Relaxed structures: ZnGa2S4

In ZnGa2S4, every Ga atom was replaced by Al or In. Each began in the structure of ZnGa2S4, and the atoms and the lattice relaxed within its symmetry.

ZnGa2S4 (I-4), relaxed in PBE (VASP):
{"group": "I-4", "cell": {"a": 5.366, "c": 10.496}, "sites": [["Ga", "2b", 0, 0, 0.5], ["Ga", "2c", 0, 0.5, 0.25], ["S", "8g", 0.2405, 0.7491, 0.6304], ["Zn", "2a", 0, 0, 0]]}

ZnAl2S4 (I-4), relaxed in r2SCAN (VASP):
{"group": "I-4", "cell": {"a": 5.303, "c": 10.346}, "sites": [["Al", "2b", 0, 0, 0.5], ["Al", "2c", 0, 0.5, 0.25], ["S", "8g", 0.2429, 0.7566, 0.6292], ["Zn", "2a", 0, 0, 0]]}

ZnAl2S4 (I-4), relaxed in PBEsol (GPAW):
{"group": "I-4", "cell": {"a": 5.262, "c": 10.311}, "sites": [["Al", "2b", 0, 0, 0.5], ["Al", "2c", 0, 0.5, 0.25], ["S", "8g", 0.239, 0.7492, 0.6311], ["Zn", "2a", 0, 0, 0]]}

ZnAl2S4 (I-4), relaxed in PBE+D3 (CP2K):
{"group": "I-4", "cell": {"a": 5.28, "c": 10.298}, "sites": [["Al", "2b", 0, 0, 0.5], ["Al", "2c", 0, 0.5, 0.25], ["S", "8g", 0.2379, 0.7522, 0.6316], ["Zn", "2a", 0, 0, 0]]}

ZnIn2S4 (I-4), relaxed in PBE (VASP):
{"group": "I-4", "cell": {"a": 5.56, "c": 11.31}, "sites": [["In", "2b", 0, 0, 0.5], ["In", "2c", 0, 0.5, 0.25], ["S", "8g", 0.2256, 0.2541, 0.8729], ["Zn", "2a", 0, 0, 0]]}

ZnIn2S4 (I-4), relaxed in PBE+D3 (CP2K):
{"group": "I-4", "cell": {"a": 5.47, "c": 11.125}, "sites": [["In", "2b", 0, 0, 0.5], ["In", "2c", 0, 0.5, 0.25], ["S", "8g", 0.2171, 0.2613, 0.8697], ["Zn", "2a", 0, 0, 0]]}

ZnIn2S4 (I-4), held on the lattice of ZnGa2S4, relaxed in r2SCAN (VASP):
{"group": "I-4", "cell": {"a": 5.31, "c": 10.383}, "sites": [["In", "2b", 0, 0, 0.5], ["In", "2c", 0, 0.5, 0.25], ["S", "8g", 0.2065, 0.2698, 0.8649], ["Zn", "2a", 0, 0, 0]]}

ZnIn2S4 (I-4), held on the lattice of ZnGa2S4, relaxed in PBEsol (GPAW):
{"group": "I-4", "cell": {"a": 5.271, "c": 10.395}, "sites": [["In", "2b", 0, 0, 0.5], ["In", "2c", 0, 0.5, 0.25], ["S", "8g", 0.202, 0.2735, 0.8634], ["Zn", "2a", 0, 0, 0]]}

ZnIn2S4 (I-4), held on the lattice of ZnGa2S4, relaxed in PBE+D3 (CP2K):
{"group": "I-4", "cell": {"a": 5.288, "c": 10.395}, "sites": [["In", "2b", 0, 0, 0.5], ["In", "2c", 0, 0.5, 0.25], ["S", "8g", 0.201, 0.2749, 0.8628], ["Zn", "2a", 0, 0, 0]]}
